Relaxed structures: Na3BiSe3

Hydrostatic pressure was applied to Na3BiSe3. The atoms and the lattice relaxed at each pressure.

Na3BiSe3 (P213), at 0.5 GPa, relaxed in PBE (GPAW):
{"group": "P2_13", "cell": {"a": 8.965}, "sites": [["Bi", "4a", 0.0502, 0.0502, 0.0502], ["Na", "4a", 0.0754, 0.9246, 0.4246], ["Na", "4a", 0.1738, 0.6738, 0.8262], ["Na", "4a", 0.1845, 0.3155, 0.6845], ["Se", "12b", 0.003, 0.2585, 0.3778]]}

Na3BiSe3 (P213), at 0.5 GPa, relaxed in r2SCAN (VASP):
{"group": "P2_13", "cell": {"a": 8.902}, "sites": [["Bi", "4a", 0.0481, 0.0481, 0.0481], ["Na", "4a", 0.0731, 0.9269, 0.4269], ["Na", "4a", 0.1744, 0.6744, 0.8256], ["Na", "4a", 0.1874, 0.3126, 0.6874], ["Se", "12b", 0.0035, 0.2576, 0.3796]]}

Na3BiSe3 (P213), at 1 GPa, relaxed in PBE (GPAW):
{"group": "P2_13", "cell": {"a": 8.9}, "sites": [["Bi", "4a", 0.0526, 0.0526, 0.0526], ["Na", "4a", 0.0748, 0.9252, 0.4252], ["Na", "4a", 0.1727, 0.6727, 0.8273], ["Na", "4a", 0.1836, 0.3164, 0.6836], ["Se", "12b", 0.0034, 0.2579, 0.377]]}

Na3BiSe3 (P213), at 2 GPa, relaxed in PBE (GPAW):
{"group": "P2_13", "cell": {"a": 8.788}, "sites": [["Bi", "4a", 0.0574, 0.0574, 0.0574], ["Na", "4a", 0.0737, 0.9263, 0.4263], ["Na", "4a", 0.171, 0.671, 0.829], ["Na", "4a", 0.182, 0.318, 0.682], ["Se", "12b", 0.004, 0.257, 0.3756]]}

Na3BiSe3 (P213), at 2 GPa, relaxed in r2SCAN (VASP):
{"group": "P2_13", "cell": {"a": 8.734}, "sites": [["Bi", "4a", 0.0539, 0.0539, 0.0539], ["Na", "4a", 0.0759, 0.9241, 0.4241], ["Na", "4a", 0.172, 0.672, 0.828], ["Na", "4a", 0.1823, 0.3177, 0.6823], ["Se", "12b", 0.0034, 0.2555, 0.3782]]}
